Relaxed structures from a DFT study of H on O's site in NbO2 (I41/a)

They can include metastable forms and reference structures, such as a clean host or a free molecule. Learned potentials proposed many of the starting structures, and made any amorphous part.

A periodic cell (HNb32O63, charge +1), relaxed in r2SCAN:
96
Lattice="-6.8629 -6.8629 -2.9952 -6.8629 6.8629 -2.9952 0 0 -11.981" pbc="T T T"
O -11.999 0.163 -16.461
O -7.036 -5.132 -15.041
O -10.647 -1.655 -14.962
O -7.052 1.743 -14.956
O -10.146 1.622 -14.86
Nb -8.69 -1.722 -14.797
Nb -5.13 -1.585 -13.648
Nb -8.577 1.878 -13.625
Nb -5.135 4.988 -13.642
O -8.531 -0.172 -13.45
O -5.153 0.344 -13.484
O -5.169 -3.621 -13.434
O -8.574 -3.266 -13.385
H -12.015 0.385 -13.435
O -5.143 3.059 -13.436
O -8.587 3.806 -13.441
Nb -12.006 -1.692 -13.332
Nb -1.851 -1.718 -12.154
Nb -5.288 -5.161 -12.136
Nb -8.4 -1.694 -12.127
O -6.478 -1.712 -11.966
O -3.779 -1.748 -11.976
O -10.476 -1.595 -11.983
O -9.952 1.679 -12.003
O -7.225 1.696 -12.008
O -3.262 1.723 -12.02
O -6.472 5.234 -11.983
O -7.217 -5.223 -11.933
Nb -5.298 1.682 -11.838
Nb -11.873 1.756 -11.83
Nb -8.429 5.17 -11.818
Nb -1.712 1.583 -10.651
O -5.139 -3.808 -10.526
O -8.62 -3.051 -10.523
O -8.564 -0.34 -10.484
O -1.731 -0.343 -10.476
O -5.129 0.145 -10.54
O -12.005 0.192 -10.462
O -5.168 3.248 -10.516
O -8.533 3.601 -10.549
Nb -8.589 -4.981 -10.331
Nb -5.136 -1.873 -10.316
Nb -8.561 1.586 -10.303
O -7.018 -5.186 -9.075
Nb -5.012 1.671 -9.144
O -6.7 -1.754 -9.041
O -10.643 -1.714 -9.01
O -3.597 -1.73 -9.014
O -10.113 1.728 -8.958
O -3.094 1.71 -8.971
O -6.672 5.263 -8.968
O -7.022 1.714 -8.897
Nb -8.72 -1.717 -8.808
Nb -5.152 -1.594 -7.659
Nb -5.135 4.992 -7.655
Nb -8.587 1.877 -7.638
O -8.585 -0.166 -7.453
O -1.758 -0.168 -7.519
O -12 0.341 -7.505
O -5.138 0.333 -7.473
O -5.141 3.069 -7.486
O -8.554 3.814 -7.477
O -5.146 -3.61 -7.392
O -8.557 -3.265 -7.413
Nb -12.016 -1.594 -7.318
Nb -1.857 -1.711 -6.155
Nb -5.304 -5.176 -6.145
Nb -8.421 -1.7 -6.144
O -7.231 -5.159 -5.973
O -10.466 -1.722 -5.959
O -6.49 -1.703 -5.968
O -3.777 -1.705 -5.98
O -9.952 1.726 -6.017
O -7.241 1.696 -5.992
O -3.262 1.711 -6.031
O -6.488 5.179 -6.027
Nb -11.883 1.7 -5.817
Nb -5.309 1.698 -5.837
Nb -8.418 5.164 -5.831
Nb -1.708 1.585 -4.675
O -5.162 3.269 -4.588
O -8.592 3.596 -4.571
O -5.135 -3.811 -4.507
O -8.598 -3.053 -4.51
O -8.59 -0.344 -4.497
O -1.728 -0.337 -4.478
O -5.153 0.178 -4.51
Nb -8.589 -4.987 -4.343
Nb -5.135 -1.882 -4.344
Nb -8.617 1.582 -4.321
Nb -5.015 1.734 -3.172
O -6.684 -1.73 -3.055
O -3.599 -1.716 -3.048
O -3.092 1.726 -2.994
O -6.697 5.118 -2.93
O -1.729 -0.163 -1.533

A periodic cell (HNb32O63, charge -1), relaxed in r2SCAN:
96
Lattice="-6.8629 -6.8629 -2.9952 -6.8629 6.8629 -2.9952 0 0 -11.981" pbc="T T T"
O -11.959 0.164 -16.386
O -7.006 -5.147 -15.021
Nb -8.698 -1.798 -14.872
O -10.633 -1.737 -14.876
O -10.129 1.619 -14.857
O -7.038 1.746 -14.947
Nb -5.078 -1.562 -13.623
Nb -8.567 1.854 -13.615
Nb -5.128 5.022 -13.634
O -5.078 -3.626 -13.456
O -8.494 -0.218 -13.53
O -5.13 0.373 -13.503
O -8.568 3.786 -13.468
H -12.04 0.425 -13.432
O -5.153 3.084 -13.429
O -8.543 -3.255 -13.305
Nb -12.058 -1.634 -13.309
Nb -5.276 -5.134 -12.123
Nb -8.425 -1.666 -12.12
Nb -1.846 -1.699 -12.143
O -6.47 -1.725 -12.016
O -10.473 -1.645 -12.045
O -9.955 1.634 -12.031
O -7.232 1.67 -11.995
O -3.274 1.743 -12.002
O -6.495 5.207 -12.01
O -7.194 -5.204 -11.921
O -3.777 -1.719 -11.927
Nb -11.871 1.742 -11.816
Nb -5.29 1.711 -11.82
Nb -8.441 5.186 -11.834
Nb -1.7 1.638 -10.652
O -8.587 3.592 -10.59
O -5.141 -3.794 -10.507
O -8.574 -3.046 -10.523
O -8.599 -0.338 -10.501
O -1.724 -0.309 -10.476
O -5.176 0.161 -10.549
O -5.255 3.236 -10.461
O -12.027 0.21 -10.436
Nb -8.587 -4.989 -10.319
Nb -5.153 -1.843 -10.304
Nb -8.586 1.617 -10.297
O -7.022 -5.188 -9.056
Nb -4.999 1.683 -9.142
O -10.649 -1.726 -9.01
O -6.7 -1.731 -9.008
O -3.601 -1.729 -9.038
O -3.084 1.719 -8.97
O -10.129 1.735 -8.935
O -7.042 1.675 -8.938
O -6.753 5.191 -8.88
Nb -8.727 -1.705 -8.836
Nb -5.144 5.03 -7.671
Nb -5.132 -1.582 -7.641
Nb -8.586 1.89 -7.643
O -8.581 -0.156 -7.479
O -1.765 -0.149 -7.528
O -12.006 0.357 -7.51
O -5.127 0.354 -7.456
O -5.162 3.057 -7.523
O -8.569 3.804 -7.453
O -5.169 -3.599 -7.423
O -8.55 -3.25 -7.435
Nb -12.014 -1.579 -7.321
Nb -8.422 -1.687 -6.18
Nb -1.835 -1.715 -6.162
Nb -5.304 -5.147 -6.14
O -7.234 -5.138 -5.966
O -10.451 -1.686 -5.957
O -6.484 -1.668 -5.958
O -3.798 -1.717 -5.956
O -9.932 1.687 -6.004
O -7.242 1.699 -5.984
O -3.264 1.745 -6.017
O -6.506 5.168 -6.014
Nb -11.867 1.678 -5.8
Nb -5.309 1.718 -5.839
Nb -8.438 5.17 -5.809
Nb -1.711 1.586 -4.656
O -8.558 -3.038 -4.573
O -5.17 3.287 -4.582
O -5.143 -3.813 -4.464
O -8.553 -0.366 -4.467
O -1.754 -0.32 -4.462
O -5.166 0.203 -4.479
O -8.593 3.589 -4.529
Nb -8.579 -4.99 -4.306
Nb -5.14 -1.862 -4.335
Nb -8.604 1.578 -4.315
Nb -5.001 1.765 -3.164
O -3.586 -1.734 -3.094
O -3.081 1.763 -2.974
O -6.648 -1.791 -2.929
O -6.687 5.158 -2.924
O -1.723 -0.135 -1.519

A periodic cell (HNb32O63, atomic moments summing to 0.9 μB), relaxed in r2SCAN:
96
Lattice="-6.8629 -6.8629 -2.9952 -6.8629 6.8629 -2.9952 0 0 -11.981" pbc="T T T"
O -11.986 0.165 -16.425
O -7.025 -5.143 -15.044
O -10.63 -1.703 -14.96
O -7.041 1.745 -14.951
O -10.144 1.627 -14.868
Nb -8.699 -1.729 -14.807
Nb -5.131 -1.563 -13.646
Nb -8.579 1.869 -13.63
Nb -5.128 5.008 -13.643
O -8.516 -0.176 -13.461
O -5.148 0.363 -13.483
O -8.581 3.796 -13.454
O -5.153 -3.61 -13.447
O -8.546 -3.27 -13.387
H -12.026 0.424 -13.427
O -5.144 3.074 -13.435
Nb -12.023 -1.637 -13.324
Nb -1.85 -1.715 -12.152
Nb -5.288 -5.137 -12.14
Nb -8.416 -1.697 -12.132
O -6.479 -1.722 -11.973
O -3.776 -1.743 -11.975
O -10.458 -1.648 -12.003
O -9.959 1.663 -12.023
O -7.229 1.702 -11.999
O -3.262 1.735 -12.009
O -6.481 5.217 -12.002
O -7.211 -5.216 -11.934
Nb -11.876 1.743 -11.825
Nb -5.302 1.709 -11.824
Nb -8.425 5.164 -11.823
Nb -1.704 1.588 -10.659
O -5.133 0.15 -10.569
O -8.574 3.589 -10.564
O -5.134 -3.796 -10.521
O -8.592 -3.061 -10.518
O -8.577 -0.345 -10.49
O -1.725 -0.339 -10.479
O -12.011 0.196 -10.453
O -5.192 3.235 -10.463
Nb -8.593 -4.994 -10.331
Nb -5.14 -1.856 -10.315
Nb -8.586 1.585 -10.304
O -7.021 -5.192 -9.077
Nb -5.007 1.665 -9.15
O -10.636 -1.718 -9.009
O -6.694 -1.74 -9.029
O -3.593 -1.727 -9.029
O -3.084 1.707 -8.984
O -10.126 1.722 -8.942
O -7.037 1.686 -8.929
O -6.729 5.185 -8.908
Nb -8.719 -1.719 -8.817
Nb -5.132 -1.587 -7.654
Nb -5.134 5.01 -7.674
Nb -8.588 1.876 -7.643
O -8.582 -0.172 -7.455
O -1.76 -0.166 -7.532
O -12.006 0.348 -7.508
O -5.135 0.341 -7.46
O -5.142 3.056 -7.517
O -8.581 3.799 -7.458
O -5.164 -3.603 -7.414
O -8.551 -3.267 -7.418
Nb -12.012 -1.584 -7.326
Nb -8.414 -1.704 -6.151
Nb -1.831 -1.716 -6.164
Nb -5.304 -5.161 -6.15
O -7.235 -5.161 -5.968
O -10.458 -1.706 -5.965
O -6.483 -1.69 -5.966
O -3.784 -1.718 -5.972
O -9.949 1.709 -6.008
O -7.242 1.7 -5.989
O -3.263 1.724 -6.023
O -6.493 5.171 -6.029
Nb -11.876 1.697 -5.81
Nb -5.31 1.71 -5.844
Nb -8.416 5.16 -5.827
Nb -1.707 1.579 -4.672
O -5.162 3.278 -4.587
O -8.597 3.592 -4.56
O -5.138 -3.812 -4.493
O -8.588 -3.058 -4.526
O -8.579 -0.347 -4.496
O -1.752 -0.334 -4.465
O -5.155 0.193 -4.5
Nb -8.588 -4.989 -4.331
Nb -5.126 -1.875 -4.346
Nb -8.61 1.579 -4.315
Nb -5.006 1.748 -3.167
O -6.676 -1.749 -3.048
O -3.599 -1.721 -3.044
O -3.087 1.733 -2.988
O -6.692 5.131 -2.932
O -1.735 -0.162 -1.532

A periodic cell (HNb32O63, charge +1), relaxed in r2SCAN:
96
Lattice="-6.8629 -6.8629 -2.9952 -6.8629 6.8629 -2.9952 0 0 -11.981" pbc="T T T"
O -12.009 0.149 -16.45
O -7.034 -5.122 -15.048
O -10.631 -1.715 -14.987
O -10.13 1.699 -14.927
O -7.041 1.725 -14.932
Nb -8.697 -1.716 -14.833
O -6.724 5.127 -14.831
Nb -5.121 -1.592 -13.648
Nb -8.589 1.876 -13.642
Nb -5.131 4.971 -13.611
O -8.578 -0.171 -13.459
O -11.996 0.346 -13.466
O -5.129 0.335 -13.477
O -5.143 3.043 -13.454
O -5.14 -3.607 -13.416
O -8.566 -3.256 -13.424
O -8.613 3.801 -13.448
Nb -11.977 -1.58 -13.31
Nb -5.303 -5.179 -12.154
Nb -8.43 -1.7 -12.16
Nb -1.845 -1.709 -12.157
O -7.234 -5.164 -11.963
O -6.486 -1.705 -11.966
O -9.945 1.703 -11.974
O -7.231 1.688 -12.02
O -3.264 1.713 -12.021
O -6.49 5.165 -11.972
O -10.442 -1.708 -11.882
O -3.776 -1.71 -11.926
Nb -5.304 1.691 -11.819
Nb -11.877 1.756 -11.813
Nb -8.428 5.164 -11.839
Nb -1.713 1.588 -10.658
O -5.15 3.263 -10.559
O -8.541 3.596 -10.563
O -5.131 -3.814 -10.53
O -8.451 -3.023 -10.456
O -1.743 -0.333 -10.462
O -11.993 0.188 -10.467
O -5.186 0.15 -10.49
Nb -5.158 -1.887 -10.37
O -8.449 -0.371 -10.441
Nb -8.584 -4.992 -10.34
Nb -8.559 1.592 -10.319
Nb -5.015 1.719 -9.156
O -7.027 -5.125 -9.048
O -3.636 -1.724 -9.024
O -10.115 1.682 -8.973
O -3.084 1.752 -8.961
O -6.673 5.131 -8.958
O -10.677 -1.702 -8.928
Nb -8.809 -1.712 -8.854
H -6.629 -1.728 -8.949
O -7.024 1.762 -8.91
Nb -5.171 -1.596 -7.659
Nb -8.59 1.891 -7.646
Nb -5.162 4.991 -7.642
O -8.535 -3.255 -7.481
O -8.546 -0.171 -7.517
O -1.7 -0.162 -7.523
O -12.028 0.334 -7.504
O -5.143 0.325 -7.477
O -8.588 3.814 -7.47
O -5.133 -3.594 -7.354
O -5.129 3.073 -7.448
Nb -12.094 -1.595 -7.284
Nb -8.431 -1.699 -6.187
Nb -1.848 -1.717 -6.166
Nb -5.313 -5.172 -6.126
O -7.24 -5.15 -5.981
O -10.499 -1.727 -6.007
O -6.504 -1.711 -5.983
O -3.763 -1.712 -5.993
O -9.949 1.697 -6.023
O -7.241 1.693 -6.019
O -3.261 1.739 -6.039
O -6.507 5.187 -6.026
Nb -11.876 1.705 -5.818
Nb -5.309 1.698 -5.834
Nb -8.44 5.162 -5.824
Nb -1.718 1.573 -4.671
O -5.192 3.264 -4.568
O -8.588 3.593 -4.555
O -5.123 -3.811 -4.518
O -8.603 -3.047 -4.547
O -8.6 -0.355 -4.531
O -1.713 -0.344 -4.496
O -5.142 0.161 -4.533
Nb -8.595 -4.98 -4.342
Nb -5.138 -1.876 -4.349
Nb -8.594 1.578 -4.33
Nb -5.016 1.713 -3.171
O -3.602 -1.711 -3.068
O -6.674 -1.73 -3.046
O -3.089 1.74 -3.008
O -1.736 -0.151 -1.542

A periodic cell (HNb32O63, charge +1, atomic moments summing to 1.9 μB), relaxed in r2SCAN:
96
Lattice="-6.8629 -6.8629 -2.9952 -6.8629 6.8629 -2.9952 0 0 -11.981" pbc="T T T"
O -11.969 0.128 -16.532
O -7.039 -5.122 -15.012
O -10.637 -1.702 -15.009
O -10.108 1.651 -14.954
O -7.041 1.724 -14.902
Nb -8.71 -1.713 -14.773
O -6.733 5.129 -14.844
Nb -5.141 -1.592 -13.615
Nb -8.602 1.883 -13.616
Nb -5.149 4.937 -13.604
O -5.105 -3.63 -13.465
O -5.115 0.329 -13.506
O -5.144 3.022 -13.458
O -8.598 3.807 -13.468
O -8.578 -3.25 -13.396
O -8.591 -0.166 -13.431
O -11.997 0.404 -13.438
Nb -11.963 -1.541 -13.313
Nb -5.286 -5.208 -12.227
Nb -1.872 -1.693 -12.162
Nb -8.442 -1.693 -12.126
O -7.213 -5.161 -11.956
O -6.493 -1.723 -11.958
O -7.228 1.672 -12.026
O -3.267 1.715 -12.01
O -6.469 5.199 -11.975
O -3.785 -1.702 -11.925
O -9.953 1.776 -11.906
O -10.448 -1.675 -11.835
Nb -5.303 1.694 -11.79
Nb -8.439 5.174 -11.832
O -5.063 -3.817 -10.707
O -12.03 0.363 -10.561
Nb -1.72 1.59 -10.631
O -1.736 -0.33 -10.469
O -5.145 3.287 -10.529
O -8.43 3.613 -10.541
O -8.438 -3.009 -10.387
O -8.415 -0.365 -10.41
O -5.187 0.159 -10.447
Nb -8.557 -5.026 -10.329
Nb -5.186 -1.862 -10.278
Nb -8.564 1.631 -10.318
Nb -5.013 1.717 -9.148
Nb -5.046 -4.821 -9.019
O -3.583 -1.75 -9.041
O -10.713 -1.627 -8.959
Nb -12.169 1.531 -9.045
O -10.095 1.596 -8.956
O -6.673 5.184 -8.968
O -7.03 -5.032 -8.898
Nb -8.833 -1.679 -8.908
H -6.615 -1.66 -8.921
O -7.017 1.738 -8.897
O -3.063 1.764 -8.924
Nb -5.141 -1.755 -7.674
Nb -8.564 1.869 -7.639
Nb -5.185 5.025 -7.64
O -8.561 -3.127 -7.539
O -8.491 -0.268 -7.513
O -1.638 -0.173 -7.468
O -5.135 0.25 -7.53
O -12.079 0.289 -7.48
O -5.185 3.12 -7.48
O -8.563 3.791 -7.476
O -5.049 -3.773 -7.267
Nb -1.87 -1.727 -6.162
O -10.518 -1.743 -6.053
O -3.268 1.787 -6.099
O -7.254 -5.111 -6.015
O -6.523 -1.783 -6.044
Nb -8.455 -1.692 -6.038
O -3.774 -1.749 -5.955
O -9.919 1.658 -6.023
O -7.227 1.656 -6.022
O -6.536 5.271 -6.05
Nb -5.273 1.618 -5.909
Nb -11.852 1.694 -5.859
Nb -8.477 5.172 -5.843
O -5.243 3.219 -4.661
O -5.155 -3.849 -4.551
Nb -1.768 1.605 -4.637
O -8.575 3.6 -4.567
O -8.606 -3.051 -4.511
O -8.575 -0.357 -4.498
O -1.75 -0.317 -4.54
O -5.194 0.124 -4.538
Nb -8.594 -5.012 -4.313
Nb -5.163 -1.902 -4.346
Nb -8.566 1.616 -4.323
Nb -5.258 5.144 -4.295
Nb -5.033 1.704 -3.192
O -3.623 -1.725 -3.086
O -6.693 -1.75 -3.031
O -3.107 1.786 -2.974
O -1.736 -0.141 -1.568

A periodic cell (HNb32O63, charge -1), relaxed in r2SCAN:
96
Lattice="-6.8629 -6.8629 -2.9952 -6.8629 6.8629 -2.9952 0 0 -11.981" pbc="T T T"
O -12.006 0.164 -16.438
O -7.023 -5.126 -15.043
O -10.616 -1.705 -15
Nb -8.694 -1.712 -14.851
O -7.037 1.719 -14.92
O -10.138 1.765 -14.905
O -6.687 5.131 -14.886
Nb -5.111 -1.585 -13.624
Nb -8.59 1.888 -13.629
Nb -5.122 4.98 -13.627
O -8.552 -0.162 -13.478
O -11.973 0.317 -13.522
O -8.585 3.81 -13.459
O -5.13 -3.593 -13.384
O -8.529 -3.251 -13.443
O -5.131 0.344 -13.447
O -5.13 3.047 -13.448
Nb -11.987 -1.612 -13.293
Nb -8.409 -1.69 -12.175
Nb -1.812 -1.71 -12.162
Nb -5.303 -5.176 -12.132
O -7.227 -5.166 -11.953
O -6.469 -1.674 -11.967
O -9.945 1.686 -12.007
O -7.235 1.716 -11.994
O -3.262 1.686 -11.998
O -6.505 5.156 -11.982
O -10.404 -1.739 -11.92
O -3.755 -1.672 -11.905
Nb -11.879 1.636 -11.809
Nb -5.308 1.68 -11.817
Nb -8.461 5.168 -11.818
Nb -1.704 1.586 -10.646
O -5.135 3.274 -10.611
O -8.409 -3.054 -10.513
O -8.551 -0.339 -10.479
O -1.709 -0.328 -10.47
O -8.626 3.611 -10.546
O -5.238 -3.818 -10.397
Nb -5.142 -1.89 -10.358
O -11.968 0.151 -10.355
O -5.25 0.19 -10.38
Nb -8.59 -4.999 -10.315
Nb -8.584 1.591 -10.308
Nb -5.02 1.775 -9.137
O -7.041 -5.273 -9.035
H -6.574 -1.674 -9.021
O -3.654 -1.706 -8.997
O -3.084 1.781 -8.977
O -7.047 1.882 -8.955
O -10.581 -1.765 -8.92
Nb -8.602 -1.755 -8.854
O -10.135 1.761 -8.943
O -6.668 5.155 -8.925
O -5.267 -3.627 -7.588
Nb -5.206 -1.575 -7.553
O -5.252 0.355 -7.585
Nb -8.591 1.86 -7.639
Nb -5.087 5.013 -7.635
O -1.743 -0.167 -7.528
O -8.534 -0.143 -7.543
O -12.024 0.365 -7.496
O -8.566 3.821 -7.467
O -8.638 -3.323 -7.403
O -5.131 3.081 -7.425
Nb -11.994 -1.565 -7.329
Nb -8.392 -1.705 -6.235
Nb -5.302 -5.133 -6.142
Nb -1.831 -1.715 -6.139
O -3.292 1.682 -6.067
O -7.229 -5.168 -5.978
O -10.461 -1.704 -5.99
O -3.78 -1.738 -6
O -9.953 1.711 -6.005
O -7.242 1.707 -5.996
O -6.461 5.147 -6.016
O -6.442 -1.757 -5.899
Nb -11.882 1.727 -5.805
Nb -5.3 1.71 -5.82
Nb -8.387 5.162 -5.834
Nb -1.728 1.594 -4.672
O -8.581 3.597 -4.554
O -5.118 -3.797 -4.51
O -8.563 -3.062 -4.548
O -1.767 -0.366 -4.468
O -8.557 -0.341 -4.542
O -5.135 0.156 -4.541
O -5.187 3.252 -4.522
Nb -8.593 -4.982 -4.334
Nb -5.105 -1.862 -4.296
Nb -8.593 1.576 -4.316
Nb -5.012 1.701 -3.165
O -6.66 -1.725 -3.02
O -3.569 -1.723 -3.001
O -3.1 1.685 -2.953
O -1.683 -0.159 -1.537

A periodic cell (HNb32O63, charge -1, atomic moments summing to 1.8 μB), relaxed in r2SCAN:
96
Lattice="-6.8629 -6.8629 -2.9952 -6.8629 6.8629 -2.9952 0 0 -11.981" pbc="T T T"
O -12.015 0.165 -16.426
O -7.032 -5.114 -15.033
O -10.622 -1.71 -14.991
O -10.129 1.706 -14.95
O -7.033 1.717 -14.916
O -6.702 5.105 -14.876
Nb -8.702 -1.72 -14.848
Nb -5.123 -1.597 -13.631
Nb -8.594 1.875 -13.646
Nb -5.13 4.982 -13.622
O -8.57 -0.173 -13.474
O -11.986 0.312 -13.514
O -5.139 0.328 -13.457
O -5.133 3.051 -13.463
O -8.615 3.796 -13.45
O -5.148 -3.602 -13.381
O -8.565 -3.262 -13.437
Nb -12.003 -1.611 -13.286
Nb -8.42 -1.703 -12.175
Nb -1.843 -1.718 -12.161
Nb -5.316 -5.16 -12.107
O -7.246 -5.185 -11.979
O -6.491 -1.699 -11.952
O -9.94 1.67 -11.998
O -7.239 1.709 -12.016
O -3.27 1.699 -12.025
O -6.51 5.158 -11.983
O -10.426 -1.726 -11.916
O -3.764 -1.724 -11.922
Nb -11.871 1.637 -11.806
Nb -5.314 1.693 -11.826
Nb -8.453 5.156 -11.833
Nb -1.721 1.578 -10.664
O -5.139 3.274 -10.606
O -8.582 3.601 -10.556
O -8.486 -3.067 -10.507
O -8.502 -0.349 -10.483
O -1.737 -0.342 -10.472
O -5.208 -3.849 -10.438
O -11.986 0.129 -10.38
O -5.221 0.206 -10.441
Nb -8.583 -5.001 -10.326
Nb -5.165 -1.864 -10.328
Nb -8.586 1.585 -10.317
Nb -5.011 1.764 -9.146
O -7.038 -5.245 -9.043
H -6.611 -1.761 -8.973
O -3.648 -1.713 -8.998
O -10.135 1.717 -8.958
O -3.082 1.748 -8.977
O -7.043 1.833 -8.952
O -10.615 -1.746 -8.929
O -6.685 5.123 -8.917
Nb -8.665 -1.73 -8.849
Nb -8.596 1.869 -7.655
Nb -5.208 -1.599 -7.639
Nb -5.114 4.985 -7.632
O -5.209 -3.655 -7.513
O -1.725 -0.177 -7.534
O -8.561 -0.138 -7.502
O -12.023 0.338 -7.473
O -5.213 0.375 -7.542
O -8.605 3.813 -7.461
O -8.571 -3.308 -7.449
O -5.124 3.059 -7.43
Nb -12.024 -1.591 -7.311
Nb -8.407 -1.706 -6.219
Nb -1.857 -1.719 -6.152
Nb -5.316 -5.166 -6.144
O -7.242 -5.183 -5.969
O -10.469 -1.727 -5.984
O -3.778 -1.732 -6.003
O -9.957 1.723 -5.998
O -7.243 1.717 -6.013
O -3.27 1.694 -6.046
O -6.483 5.146 -6.012
O -6.467 -1.739 -5.937
Nb -11.878 1.71 -5.8
Nb -5.312 1.681 -5.841
Nb -8.412 5.155 -5.831
Nb -1.726 1.579 -4.67
O -5.177 3.241 -4.552
O -8.572 3.592 -4.556
O -5.12 -3.813 -4.516
O -8.579 -3.064 -4.548
O -1.738 -0.365 -4.475
O -8.56 -0.348 -4.536
O -5.144 0.145 -4.537
Nb -8.593 -4.985 -4.339
Nb -5.125 -1.889 -4.324
Nb -8.579 1.573 -4.326
Nb -5.014 1.698 -3.174
O -6.671 -1.742 -3.037
O -3.59 -1.713 -3.026
O -3.098 1.693 -2.974
O -1.702 -0.166 -1.533

A periodic cell (HNb32O63, atomic moments summing to 0.9 μB), relaxed in r2SCAN:
96
Lattice="-6.8629 -6.8629 -2.9952 -6.8629 6.8629 -2.9952 0 0 -11.981" pbc="T T T"
O -12.006 0.166 -16.433
O -10.62 -1.713 -14.99
O -7.037 1.714 -14.922
O -10.133 1.761 -14.894
O -6.688 5.13 -14.871
Nb -8.697 -1.718 -14.847
Nb -5.114 -1.587 -13.631
Nb -8.581 1.883 -13.626
Nb -5.12 4.979 -13.62
O -8.554 -0.168 -13.477
O -11.984 0.317 -13.526
O -8.584 3.804 -13.458
O -5.12 -3.592 -13.395
O -8.526 -3.254 -13.43
O -5.117 0.344 -13.443
O -5.14 3.046 -13.443
Nb -11.99 -1.611 -13.294
Nb -8.418 -1.692 -12.171
Nb -1.805 -1.707 -12.163
Nb -5.292 -5.169 -12.138
O -6.47 -1.673 -11.958
O -9.946 1.676 -12.001
O -7.23 1.71 -11.988
O -3.257 1.697 -11.994
O -6.499 5.16 -11.985
O -7.218 -5.165 -11.948
O -10.41 -1.726 -11.916
O -3.751 -1.681 -11.909
Nb -11.876 1.635 -11.821
Nb -5.303 1.675 -11.816
Nb -8.445 5.165 -11.828
Nb -1.69 1.587 -10.652
O -5.145 3.267 -10.605
O -8.604 3.609 -10.56
O -8.447 -3.056 -10.5
O -8.511 -0.341 -10.475
O -1.707 -0.327 -10.468
O -5.243 -3.8 -10.381
Nb -5.127 -1.873 -10.382
O -11.975 0.157 -10.357
O -5.267 0.196 -10.354
Nb -8.576 -4.997 -10.323
Nb -8.589 1.594 -10.302
Nb -5.004 1.783 -9.123
O -7.051 -5.284 -9.02
H -6.574 -1.719 -8.967
O -3.638 -1.704 -9.013
O -3.073 1.763 -8.98
O -7.046 1.874 -8.964
O -10.606 -1.753 -8.922
Nb -8.662 -1.729 -8.853
O -10.137 1.759 -8.939
O -6.679 5.135 -8.924
O -5.256 -3.628 -7.605
Nb -5.166 -1.579 -7.566
O -5.247 0.345 -7.595
Nb -8.585 1.873 -7.645
Nb -5.103 5.019 -7.641
O -1.734 -0.171 -7.53
O -8.542 -0.142 -7.519
O -12.023 0.362 -7.503
O -8.589 3.818 -7.459
O -8.581 -3.308 -7.432
O -5.127 3.083 -7.422
Nb -12.017 -1.564 -7.322
Nb -8.407 -1.702 -6.217
Nb -5.308 -5.127 -6.144
Nb -1.826 -1.714 -6.147
O -3.285 1.673 -6.082
O -7.234 -5.169 -5.983
O -3.774 -1.752 -5.995
O -10.467 -1.715 -5.991
O -9.949 1.71 -6.007
O -7.234 1.699 -6.002
O -6.473 5.15 -6.018
O -6.452 -1.742 -5.933
Nb -11.874 1.724 -5.811
Nb -5.298 1.714 -5.817
Nb -8.399 5.161 -5.833
Nb -1.746 1.588 -4.668
O -8.568 -3.057 -4.55
O -8.573 3.596 -4.552
O -5.124 -3.795 -4.516
O -1.755 -0.361 -4.474
O -8.568 -0.341 -4.533
O -5.133 0.158 -4.541
O -5.188 3.254 -4.524
Nb -8.591 -4.98 -4.335
Nb -5.116 -1.861 -4.306
Nb -8.596 1.578 -4.318
Nb -5.015 1.702 -3.16
O -7.019 -5.119 -3.072
O -6.664 -1.724 -3.021
O -3.581 -1.713 -3.015
O -3.098 1.704 -2.959
O -1.695 -0.156 -1.536
